Tetragonal InPtAl5 from first principles

This crystal was modelled from MgPtAl5 (P4/mmm) by replacing Mg by In.

How was it computed?
The geometry is from r2SCAN (our DFT code, 500 eV cutoff) under symmetry constraints. Values from PBEsol (our DFT code) and the machine-learned potential MACE-MPA-0 follow a separate relaxation.

Computing times, on virtual CPUs of a shared AMD EPYC server
Method | k-points | One run
r2SCAN (our DFT code) | 9×9×5 | 28 s on 1 CPU
r2SCAN (GPAW) | 9×9×5 | not given
PBEsol (our DFT code) | 9×9×5 | 18 s on 1 CPU
r2SCAN+rVV10 (VASP) | 9×9×5 | not given
r2SCAN-L (VASP) | 9×9×5 | not given
HSE06 (our DFT code) | 7×7×4 | 36 s on 2 CPUs
HISS (our DFT code) | 7×7×4 | 36 s on 2 CPUs
MACE-MPA-0 | n/a | under 1 s on 1 CPU
One run is the wall time to compute the 7-atom cell from scratch, at fixed geometry with those k-points, plus any analysis of its bands, orbitals and charges, which differs between methods.

A machine-learned potential finds that this structure, once disturbed, distorts and gains at least 35 meV per atom. The density of states is a broadened average over interpolated bands, and can be 20% or more from the value at the Fermi level itself. A review of the runs doubts the density of states from HSE06 (our DFT code) and HISS (our DFT code), as the k-mesh, or the interpolation on it, may be too coarse.

What does the calculation predict?
Property | r2SCAN | PBEsol | MACE-MPA-0
Formation energy (eV/atom) | −0.258 | −0.241 | −0.253
Volume per atom (Å³) | 18.05 | 18.05 | 18.28
Density of states at E_F (states/eV per atom) | 0.37 | 0.40 | n/a
Highest phonon at Γ (cm⁻¹) | n/a | 303 | 281

It has no band gap in r2SCAN. It has none in HSE06 or HISS either.

What is known of its stability?
At 0 K, MACE-MPA-0 finds almost no stiffness against one strain.

Where are the atoms?
The crystal is tetragonal, P4/mmm (No. 123), with a = 4.171 Å, c = 7.260 Å. Its sites are In 1a (0, 0, 0); Al 1c (1/2, 1/2, 0), 4i (0, 1/2, 0.299); Pt 1b (0, 0, 1/2).